Crystal record: NbW3TiN5 (P3m1)

NbW3TiN5 was derived from NbW3CrN5 (P3m1; itself made from WN by substitution) by replacing Cr by Ti.

The geometry is from PBE (GPAW, 850 eV cutoff) under symmetry constraints. Values from the machine-learned potential MACE-MPA-0 follow a separate relaxation.

Computing times, on virtual CPUs of a shared server
Method | k-points | One run
PBE (GPAW) | 12×12×2 | 2 min on 6 CPUs
r2SCAN (VASP) | 12×12×2 | not given
MACE-MPA-0 | n/a | under 1 s on 1 CPU
One run is the wall time to compute the 10-atom cell from scratch, at fixed geometry with those k-points, plus any analysis of its bands, orbitals and charges, which differs between methods.

The density of states is a broadened average over interpolated bands, and can be 20% or more from the value at the Fermi level itself.

The crystal is trigonal (P3m1). Its primitive cell in fractional coordinates:
a, b, c = 2.891, 2.891, 14.262 Å; α, β, γ = 90°, 90°, 120°
N 0.6667 0.3333 0.0025
N 0.6667 0.3333 0.1994
N 0.6667 0.3333 0.4034
N 0.6667 0.3333 0.5975
N 0.6667 0.3333 0.7979
Ti 0 0 0.6998
Nb 0 0 0.8966
W 0 0 0.0995
W 0 0 0.3007
W 0 0 0.5026

Method | Formation energy (eV/atom) | Volume per atom (Å³) | Bulk modulus (GPa) | Density of states at E_F (states/eV per atom)
PBE | −0.621 | 10.33 | n/a | 0.46
MACE-MPA-0 | −0.692 | 10.01 | 409 | n/a

It has no band gap in PBE, and the states at the Fermi level are mainly W d.

At 0 K, MACE-MPA-0 finds no imaginary vibration in a supercell of 40 atoms.